Relaxed structures: In3GaS4Te2

In In3GaS4Te2, one S atom in 12 (site 4 of 4) was replaced by N, Cl or As. All runs used one cell of 30 atoms, in which the atoms and the lattice relaxed.

In3GaS4Te2 (Cm), relaxed in HSEsol:
{"group": "Cm", "cell": {"a": 13.517, "b": 3.975, "c": 11.729, "beta": 115.12}, "sites": [["Ga", "2a", 0.1503, 0, 0.0771], ["In", "2a", 0.1646, 0, 0.5864], ["In", "2a", 0.3209, 0.5, 0.4011], ["In", "2a", 0.349, 0.5, 0.9166], ["S", "2a", 0.0145, 0, 0.8882], ["S", "2a", 0.1526, 0.5, 0.194], ["S", "2a", 0.1778, 0.5, 0.7205], ["S", "2a", 0.326, 0, 0.5333], ["Te", "2a", 0.0004, 0, 0.3564], ["Te", "2a", 0.3441, 0, 0.0765]]}

In3GaS4Te2 (Cm), relaxed in HSE06:
{"group": "Cm", "cell": {"a": 13.819, "b": 4.026, "c": 11.978, "beta": 115.74}, "sites": [["Ga", "2a", 0.3497, 0.5, 0.9222], ["In", "2a", 0.1514, 0, 0.082], ["In", "2a", 0.1783, 0, 0.5978], ["In", "2a", 0.3341, 0.5, 0.4149], ["S", "2a", 0.1768, 0.5, 0.4701], ["S", "2a", 0.3177, 0, 0.282], ["S", "2a", 0.3439, 0, 0.806], ["S", "2a", 0.4874, 0.5, 0.1075], ["Te", "2a", 0.0013, 0, 0.6408], ["Te", "2a", 0.1595, 0.5, 0.9266]]}

N substituting for S (site 4 of 4) in In3GaS4Te2 (Cm), 1 in 12, relaxed in r2SCAN:
30
Lattice="6.8714 -5.9517 -0.1053 6.8714 5.9517 -0.1053 -4.9953 0 10.82" pbc="T T T"
Ga 8.427 -1.984 0.437
Te 11.071 -1.984 0.602
Te 4.297 -3.919 0.715
Te 4.297 -0.049 0.715
Ga 8.535 1.981 0.689
Ga 1.664 0.003 0.794
S 7.994 -4.013 1.939
S 7.994 0.045 1.939
S 7.989 3.968 1.96
Te 5.093 -1.984 3.779
Te 5.095 2 3.779
Te 5.095 5.936 3.779
In 9.241 0.019 4.113
In 2.369 1.965 4.219
In 2.383 -1.984 4.264
S 8.709 -1.984 5.567
S 8.723 1.983 5.614
S 1.851 0.001 5.719
In 6.26 -1.984 6.237
In 6.261 2.005 6.247
In -0.611 -0.021 6.352
S 5.725 0.004 7.65
S -1.027 -1.984 7.832
S -1.146 1.98 7.755
S 2.588 1.987 9.509
S -4.284 -0.003 9.614
N 2.543 -1.984 9.708
In 0.546 -1.984 9.844
In 7.076 0.015 9.775
In 0.204 1.969 9.88

N substituting for S (site 4 of 4) in In3GaS4Te2 (Cm), 1 in 12, relaxed in PBEsol:
30
Lattice="6.7559 -5.8699 -0.0876 6.7559 5.8699 -0.0876 -4.8859 0 10.6649" pbc="T T T"
Ga 8.297 -1.957 0.463
Ga 8.395 1.954 0.699
Te 4.267 -3.863 0.787
Te 4.267 -0.051 0.787
Ga 1.639 0.002 0.786
Te 4.178 3.913 0.779
S 7.795 -3.946 1.943
S 7.795 0.032 1.943
S 7.786 3.913 1.966
Te 5.052 -1.957 3.678
Te 5.052 1.967 3.67
Te -1.704 -0.011 3.757
In 9.098 0.016 4.076
In 2.355 -1.957 4.205
In 2.342 1.941 4.164
S 8.614 -1.957 5.568
S 1.87 -3.915 5.696
S 1.87 0.002 5.696
In 6.155 -1.957 6.165
In 6.155 1.977 6.166
In -0.601 -0.02 6.254
S 5.559 0.006 7.581
S -1.197 1.95 7.669
S -1.066 -1.957 7.752
S 2.604 1.961 9.34
S -4.152 -0.005 9.428
N 2.572 -1.957 9.542
In 6.983 0.016 9.641
In 0.576 -1.957 9.679
In 0.228 1.94 9.728

N substituting for S (site 4 of 4) in In3GaS4Te2 (Cm), 1 in 12, relaxed in HSEsol:
30
Lattice="6.7807 -5.8624 -0.093 6.7807 5.8624 -0.093 -4.9124 0 10.6616" pbc="T T T"
Ga 8.312 -1.954 0.441
Te 4.248 -3.856 0.742
Te 4.248 -0.052 0.742
Ga 8.418 1.951 0.694
Te 4.153 3.908 0.737
Ga 1.638 0.003 0.787
S 7.869 -3.944 1.935
S 7.869 0.036 1.935
S 7.863 3.908 1.96
Te 5.051 -1.954 3.709
Te 5.05 1.972 3.706
Te -1.731 -0.018 3.799
In 9.131 0.015 4.064
In 2.366 -1.954 4.202
In 2.351 1.939 4.157
S 8.614 -1.954 5.515
S 1.849 0.003 5.649
S 8.63 1.951 5.556
In 6.185 -1.954 6.16
In 6.189 1.974 6.164
In -0.592 -0.02 6.257
S 5.642 0.006 7.56
S -1.023 -1.954 7.726
S -1.138 1.948 7.653
S 2.573 1.972 9.362
S -4.207 -0.018 9.455
N 2.528 -1.954 9.561
In 0.558 -1.954 9.695
In 6.998 0.015 9.654
In 0.217 1.939 9.747

N substituting for S (site 4 of 4) in In3GaS4Te2 (Cm), 1 in 12, relaxed in HSE06:
30
Lattice="6.9214 -5.9482 -0.1283 6.9214 5.9482 -0.1283 -5.0672 0 10.8586" pbc="T T T"
Ga 8.469 -1.983 0.395
Te 11.116 -1.983 0.557
Te 4.302 -3.915 0.703
Te 4.302 -0.05 0.703
Ga 8.586 1.981 0.676
Ga 1.665 0.002 0.804
S 8.066 -4.012 1.924
S 8.066 0.046 1.924
S 8.065 3.965 1.954
Te 5.104 -1.983 3.777
Te 5.104 2.013 3.775
Te 5.104 5.917 3.775
In 9.301 0.018 4.086
In 2.38 1.965 4.215
In 2.399 -1.983 4.269
S 8.746 -1.983 5.516
S 8.764 1.979 5.566
S 1.843 0.004 5.695
In 6.312 -1.983 6.217
In 6.314 2.005 6.226
In -0.607 -0.022 6.354
S 5.801 0.006 7.625
S -1.016 -1.983 7.825
S -1.121 1.977 7.753
S 2.535 2.006 9.552
N 2.48 -1.983 9.734
S -4.386 -0.023 9.68
In 7.081 0.018 9.797
In 0.498 -1.983 9.887
In 0.16 1.965 9.925

Cl substituting for S (site 4 of 4) in In3GaS4Te2 (Cm), 1 in 12, relaxed in r2SCAN:
30
Lattice="6.8674 -6.1494 -0.121 6.8674 6.1494 -0.121 -5.0166 0 10.8661" pbc="T T T"
Te 4.285 4.1 0.578
Te 4.322 -4.132 0.694
Te 4.322 0.032 0.694
Ga 8.501 2.062 0.767
Ga 1.634 -0.012 0.888
Ga 8.507 -2.05 0.974
S 8.009 -4.185 2.008
S 8.009 0.085 2.008
S 8.038 4.1 1.963
Te 5.082 2.075 3.7
Te 5.082 6.124 3.7
Te 5.095 -2.05 3.752
In 9.303 0.018 4.212
In 2.43 -2.05 4.302
In 2.435 2.032 4.333
S 8.729 -2.05 5.598
S 8.74 2.063 5.621
S 1.873 -0.013 5.742
In 6.272 1.998 6.116
In 6.272 -2.05 6.177
In -0.595 0.052 6.237
S -1.151 -2.05 7.57
S 5.771 0.004 7.58
S -1.096 2.046 7.701
S 2.633 2 9.576
In 7.092 0.01 9.711
S -4.235 0.05 9.697
In -0.248 -2.05 9.843
Cl 2.333 -2.05 9.76
In 0.224 2.04 9.832

Cl substituting for S (site 4 of 4) in In3GaS4Te2 (Cm), 1 in 12, relaxed in PBEsol:
30
Lattice="6.7321 -6.0776 -0.1138 6.7321 6.0776 -0.1138 -4.9089 0 10.7242" pbc="T T T"
Te 4.25 4.052 0.642
Te 4.284 -4.08 0.785
Te 4.284 0.029 0.785
Ga 8.336 2.022 0.774
Ga 8.342 -2.026 0.947
Ga 1.604 0.004 0.888
S 7.769 -4.098 2.003
S 7.769 0.046 2.003
S 7.804 4.052 1.957
Te 5.034 2.068 3.566
Te 5.034 6.036 3.566
Te 5.051 -2.026 3.652
In 2.392 -2.026 4.235
In 9.134 0.003 4.154
In 2.402 2.022 4.267
S 1.896 -4.046 5.704
S 1.896 -0.006 5.704
S 1.893 4.052 5.712
In 6.158 1.965 6.024
In 6.163 -2.026 6.113
In -0.574 0.061 6.138
S 5.518 4.052 7.324
S 5.582 0.009 7.5
S -1.15 2.017 7.614
S 2.625 1.97 9.42
S -4.107 0.056 9.533
Cl 2.295 -2.026 9.618
In 6.954 0.031 9.587
In -0.312 -2.026 9.714
In 0.222 1.995 9.701

Cl substituting for S (site 4 of 4) in In3GaS4Te2 (Cm), 1 in 12, relaxed in HSEsol:
30
Lattice="6.7674 -6.078 -0.1129 6.7674 6.078 -0.1129 -4.9333 0 10.7123" pbc="T T T"
Te 4.229 4.052 0.603
Te 4.272 -4.082 0.716
Te 4.272 0.03 0.716
Ga 8.375 2.041 0.771
Ga 1.607 -0.015 0.884
Ga 8.367 -2.026 0.975
S 7.867 -4.143 1.999
S 7.867 0.091 1.999
S 7.899 4.052 1.957
Te 5.029 2.051 3.624
Te 5.029 6.053 3.624
Te 5.046 -2.026 3.679
In 2.408 -2.026 4.241
In 9.178 0.018 4.155
In 2.41 2.008 4.268
S 8.624 -2.026 5.532
S 1.867 -4.039 5.671
S 1.867 -0.013 5.671
In 6.188 1.975 6.031
In 6.191 -2.026 6.095
In -0.579 0.051 6.144
S -1.139 -2.026 7.462
S 5.681 0.004 7.48
S -1.087 2.022 7.593
S 2.606 1.978 9.434
S -4.161 0.048 9.547
Cl 2.306 -2.026 9.614
In 6.988 0.011 9.59
In -0.243 -2.026 9.712
In 0.221 2.015 9.703

Cl substituting for S (site 4 of 4) in In3GaS4Te2 (Cm), 1 in 12, relaxed in HSE06:
30
Lattice="6.9345 -6.1534 -0.1388 6.9345 6.1534 -0.1388 -5.0931 0 10.9019" pbc="T T T"
Te 11.249 -2.051 0.425
Te 4.334 -4.134 0.669
Te 4.334 0.032 0.669
Ga 8.574 2.069 0.753
Ga 1.64 -0.018 0.892
Ga 8.593 -2.051 0.961
S 8.112 -4.198 1.998
S 8.112 0.095 1.998
S 8.139 4.102 1.956
Te 12.033 -0.02 3.572
Te 5.098 2.071 3.711
Te 5.11 -2.051 3.759
In 9.391 0.024 4.199
In 2.452 -2.051 4.312
In 2.456 2.027 4.338
S 8.779 -2.051 5.543
S 8.792 2.066 5.582
S 1.857 -0.015 5.721
In 6.332 2.001 6.102
In 6.335 -2.051 6.158
In -0.602 0.05 6.241
S -1.12 -2.051 7.582
S 5.868 0.002 7.562
S -1.067 2.049 7.701
S 2.593 2 9.615
In 7.125 0.008 9.732
Cl 2.296 -2.051 9.799
S -4.341 0.051 9.754
In -0.271 -2.051 9.874
In 0.19 2.043 9.87

As substituting for S (site 4 of 4) in In3GaS4Te2 (Cm), 1 in 12, relaxed in r2SCAN:
30
Lattice="6.9187 -5.9711 -0.0579 6.9187 5.9711 -0.0579 -4.9545 0 10.8025" pbc="T T T"
Ga 8.629 -1.99 0.643
Te 4.34 -3.928 0.741
Te 4.34 -0.053 0.741
Ga 1.707 0.011 0.828
Ga 8.626 1.98 0.77
Te 4.394 3.981 0.816
S 8.096 -3.984 2.022
S 8.096 0.003 2.022
S 8.09 3.981 2.038
Te 5.118 -5.944 3.83
Te 5.118 1.963 3.83
Te 5.135 -1.99 3.856
In 9.334 0.013 4.233
In 2.433 -1.99 4.311
In 2.415 1.978 4.291
S 8.765 -1.99 5.663
S 1.823 -0.007 5.743
S 8.741 1.998 5.685
In 6.306 -1.99 6.301
In -0.652 -0.019 6.346
In 6.267 2.01 6.288
S 5.86 0.006 7.745
S -1.215 -1.99 7.773
S -1.058 1.985 7.803
As 2.871 -1.99 9.222
S -4.202 0.029 9.63
S 2.716 1.962 9.573
In 0.393 -1.99 9.75
In 7.236 0.008 9.853
In 0.318 1.982 9.91

As substituting for S (site 4 of 4) in In3GaS4Te2 (Cm), 1 in 12, relaxed in PBEsol:
30
Lattice="6.7887 -5.8881 -0.0422 6.7887 5.8881 -0.0422 -4.8382 0 10.6364" pbc="T T T"
Ga 8.475 -1.963 0.643
Te 4.307 -3.866 0.809
Te 4.307 -0.059 0.809
Ga 1.68 0.01 0.819
Ga 8.469 1.953 0.777
Te 4.358 3.925 0.891
S 7.875 -3.921 2.017
S 7.875 -0.004 2.017
S 7.865 3.925 2.037
Te 5.07 -5.851 3.718
Te 5.09 -1.963 3.744
Te 5.07 1.926 3.718
In 2.398 -1.963 4.245
In 9.165 0.014 4.183
In 2.377 1.948 4.225
S 8.66 -1.963 5.657
S 1.847 -0.009 5.726
S 8.636 1.972 5.683
In 6.193 -1.963 6.221
In 6.153 1.981 6.209
In -0.635 -0.019 6.252
S 5.524 3.925 7.639
S 5.663 0.003 7.671
S -1.125 1.96 7.713
As 2.89 -1.963 9.03
S -4.065 0.046 9.428
S 2.724 1.916 9.386
In 0.418 -1.963 9.577
In 7.122 0.005 9.709
In 0.334 1.957 9.751

As substituting for S (site 4 of 4) in In3GaS4Te2 (Cm), 1 in 12, relaxed in HSEsol:
30
Lattice="6.8076 -5.8894 -0.0451 6.8076 5.8894 -0.0451 -4.8563 0 10.6374" pbc="T T T"
Ga 8.493 -1.963 0.655
Te 4.293 -3.875 0.771
Te 4.293 -0.051 0.771
Ga 1.682 0.012 0.821
Ga 8.489 1.952 0.776
Te 4.344 3.926 0.836
S 7.947 -3.924 2.016
S 7.947 -0.002 2.016
S 7.938 3.926 2.028
Te 5.059 -5.866 3.755
Te 5.076 -1.963 3.78
Te 5.059 1.94 3.755
In 2.405 -1.963 4.247
In 9.194 0.011 4.186
In 2.387 1.953 4.231
S 8.641 -1.963 5.612
S 8.622 1.971 5.631
S 1.815 -0.008 5.677
In 6.201 -1.963 6.218
In -0.638 -0.02 6.249
In 6.169 1.983 6.204
S -1.207 -1.963 7.668
S 5.745 0.007 7.652
S -1.062 1.956 7.697
As 2.858 -1.963 9.07
S 2.703 1.918 9.414
S -4.104 0.046 9.459
In 0.403 -1.963 9.607
In 7.138 0.01 9.715
In 0.331 1.954 9.76

As substituting for S (site 4 of 4) in In3GaS4Te2 (Cm), 1 in 12, relaxed in HSE06:
30
Lattice="6.9621 -5.9729 -0.0787 6.9621 5.9729 -0.0787 -5.0178 0 10.8415" pbc="T T T"
Ga 8.687 -1.991 0.647
Te 4.35 -3.934 0.728
Te 4.35 -0.048 0.728
Ga 1.712 0.012 0.833
Ga 8.674 1.979 0.754
Te 4.417 3.982 0.8
S 8.17 -3.983 2.012
S 8.17 0.001 2.012
S 8.158 3.982 2.018
Te 12.08 0.024 3.749
Te 5.117 1.967 3.828
Te 5.131 -1.991 3.851
In 9.389 0.012 4.223
In 2.439 -1.991 4.313
In 2.427 1.979 4.302
S 8.785 -1.991 5.621
S 8.763 2 5.638
S 1.801 -0.009 5.717
In 6.335 -1.991 6.276
In -0.662 -0.018 6.344
In 6.3 2.009 6.266
S 5.918 0.004 7.723
S -1.19 -1.991 7.773
S -1.044 1.987 7.801
As 2.834 -1.991 9.267
S 2.67 1.939 9.61
S -4.292 0.052 9.689
In 0.354 -1.991 9.799
In 7.239 0.01 9.864
In 0.277 1.981 9.943
